Relaxed structures: RbCOF3

The amount of Ca in RbCOF3 was varied, by putting it in place of one Rb atom in cells of 48 and 24 atoms. In each cell the atoms and the lattice relaxed.

RbCOF3 (P21/c), relaxed in r2SCAN+D4:
{"group": "P2_1/c", "cell": {"a": 5.664, "b": 7.301, "c": 8.839, "beta": 90.77}, "sites": [["C", "4e", 0.2613, 0.7001, 0.4264], ["F", "4e", 0.0419, 0.7014, 0.9158], ["F", "4e", 0.2242, 0.5621, 0.3159], ["F", "4e", 0.2339, 0.6043, 0.5622], ["O", "4e", 0.4395, 0.7069, 0.9134], ["Rb", "4e", 0.2691, 0.1565, 0.3244]]}

Ca substituting for Rb in RbCOF3 (P21/c), 12.5% Ca, relaxed in PBEsol:
48
Lattice="5.5427 7.4359 -0.2639 5.7973 -7.6333 0.2098 -5.6038 0.382 -9.2717" pbc="T T T"
F -4.017 -0.298 -8.775
C 4.23 1.618 -8.725
F 1.007 -0.483 -8.636
O 3.314 2.392 -8.481
C -1.262 2.365 -8.418
F 0.131 2.562 -8.363
F 0.002 -5.338 -8.296
O -1.957 3.39 -8.258
Ca 4.14 -1.994 -7.875
F 4.275 0.416 -7.837
Rb -1.587 -2.203 -7.741
F -1.465 1.341 -7.481
F 1.109 -3.104 -6.704
F 1.362 4.376 -6.55
F 5.751 -1.509 -6.199
Rb 1.761 1.403 -6.178
O 2.701 -1.624 -6.122
Rb 1.731 -5.974 -5.878
O 2.22 6.352 -5.925
C 1.63 -2.174 -5.789
C 1.283 5.573 -5.838
F 0.539 -1.292 -5.595
F 4.519 2.367 -5.192
F 4.433 -4.479 -4.708
F 1.667 -2.891 -4.59
F 6.656 -2.442 -4.363
C 4.319 1.851 -3.891
F -0.206 1.629 -3.815
F 5.525 1.067 -3.71
O 3.263 1.248 -3.689
C 4.339 -5.302 -3.582
O 3.331 -6.006 -3.485
Rb 4.036 -1.548 -3.25
Rb 3.837 6.359 -3.333
F 4.586 2.969 -3.066
F 4.56 -4.379 -2.508
F 1.024 -0.674 -1.625
Rb 7.21 2.327 -1.59
Rb 1.697 2.489 -1.579
F 7.029 -0.702 -1.516
O 2.303 -2.341 -0.83
F 6.039 -2.495 -0.721
F 9.872 0.639 -0.711
C 1.419 -1.528 -0.591
F 5.615 5.274 -0.504
C 7.107 -1.604 -0.441
F 4.171 1.326 -0.373
O 8.217 -2.149 -0.281
